Relaxed structures: TaNbRu2

In TaNbRu2, every Ta atom was replaced by Al or Ti. Each began in the structure of TaNbRu2, and the atoms and the lattice relaxed within its symmetry.

TaNbRu2 (P4/mmm), relaxed in PBE (VASP):
{"group": "P4/mmm", "cell": {"a": 3.06, "c": 6.862}, "sites": [["Nb", "1b", 0, 0, 0.5], ["Ru", "2h", 0.5, 0.5, 0.2321], ["Ta", "1a", 0, 0, 0]]}

TaNbRu2 (P4/mmm), relaxed in AM05 (Quantum ESPRESSO):
{"group": "P4/mmm", "cell": {"a": 3.026, "c": 6.769}, "sites": [["Nb", "1b", 0, 0, 0.5], ["Ru", "2h", 0.5, 0.5, 0.2324], ["Ta", "1a", 0, 0, 0]]}

TaNbRu2 (P4/mmm), relaxed in r2SCAN (VASP):
{"group": "P4/mmm", "cell": {"a": 3.054, "c": 6.857}, "sites": [["Nb", "1b", 0, 0, 0.5], ["Ru", "2h", 0.5, 0.5, 0.2286], ["Ta", "1a", 0, 0, 0]]}

TaNbRu2 (P4/mmm), relaxed in revPBE (SIESTA):
{"group": "P4/mmm", "cell": {"a": 3.076, "c": 6.889}, "sites": [["Nb", "1b", 0, 0, 0.5], ["Ru", "2h", 0.5, 0.5, 0.2317], ["Ta", "1a", 0, 0, 0]]}

TiNbRu2 (P4/mmm), relaxed in AM05 (Quantum ESPRESSO):
{"group": "P4/mmm", "cell": {"a": 3.055, "c": 6.302}, "sites": [["Nb", "1b", 0, 0, 0.5], ["Ru", "2h", 0.5, 0.5, 0.2363], ["Ti", "1a", 0, 0, 0]]}

TiNbRu2 (P4/mmm), relaxed in r2SCAN (VASP):
{"group": "P4/mmm", "cell": {"a": 3.085, "c": 6.369}, "sites": [["Nb", "1b", 0, 0, 0.5], ["Ru", "2h", 0.5, 0.5, 0.235], ["Ti", "1a", 0, 0, 0]]}

TiNbRu2 (P4/mmm), relaxed in revPBE (SIESTA):
{"group": "P4/mmm", "cell": {"a": 3.109, "c": 6.422}, "sites": [["Nb", "1b", 0, 0, 0.5], ["Ru", "2h", 0.5, 0.5, 0.2371], ["Ti", "1a", 0, 0, 0]]}
